Ni4Te3SO4 (I4mm)

This crystal was derived from NiTeO (P4/nmm) by replacing 25% of the Te by S in an ordered pattern.

Method
Structure relaxed by PBEsol in the program GPAW. Also run on that structure: r2SCAN (VASP) and OFR2 (VASP).

Computing times, on virtual CPUs of a shared Intel Xeon server
Method | k-points | One run
PBEsol (GPAW) | 6×6×6 | 15 min on 8 CPUs
r2SCAN (VASP) | 6×6×6 | not given
OFR2 (VASP) | 6×6×6 | not given
PBEsol+DMFT (w2dynamics) | 8×8×8 | not given
One run is the wall time to compute the 12-atom cell from scratch, at fixed geometry with those k-points, plus any analysis of its bands, orbitals and charges, which differs between methods. DMFT's k-points and times are for primitive cells, which can have fewer atoms, and one run covers its bands and all the iterations of its loop.

The formation energy's elemental references include the S8 molecule. OFR2 is an orbital-free form of r2SCAN, made for metals, which takes the density's Laplacian in place of the kinetic energy density. The density of states is a broadened average over interpolated bands, and can be 20% or more from the value at the Fermi level itself. The spins were started parallel, and another order may lie lower.

Structure
Tetragonal, I4mm (No. 107), with a = 5.283 Å, c = 13.973 Å
O 8c (0.251, 0.251, 0.2511)
Ni 2a (0, 0, 0.8075), 2a (0, 0, 0.2700), 4b (0, 1/2, 0.2164)
S 2a (0, 0, 0.9638)
Te 2a (0, 0, 0.4476), 4b (0, 1/2, 0.0369)

Properties
Formation energy (eV/atom): PBEsol gives −0.350
Spin moment per atom (μB): PBEsol gives 0.02, r2SCAN gives 0.35, OFR2 gives 0.22
Volume per atom (Å³): PBEsol gives 16.25
Density of states within 0.4 eV of E_F (states/eV per atom): PBEsol gives 0.65, r2SCAN gives 0.51, OFR2 gives 0.61

It has no band gap in PBEsol, and the states at the Fermi level are mainly Ni d. The machine-learned potential MACE-MPA-0 has no result, as it relaxes the crystal to another structure. Dynamical mean-field theory (PBEsol+DMFT in w2dynamics; U = 8.9 eV and J = 0.93 eV on Ni d; a static U of 8 eV on O p and 3 eV on S p and 2 eV on Te p) describes the paramagnet at 600 K. Such results depend on U and J, and some true Mott insulators stay metals. The paramagnet is a metal whose carriers scatter off the localised d electrons of Ni, so no mass enhancement is given. It has unscreened d moments of up to 1.9 μB.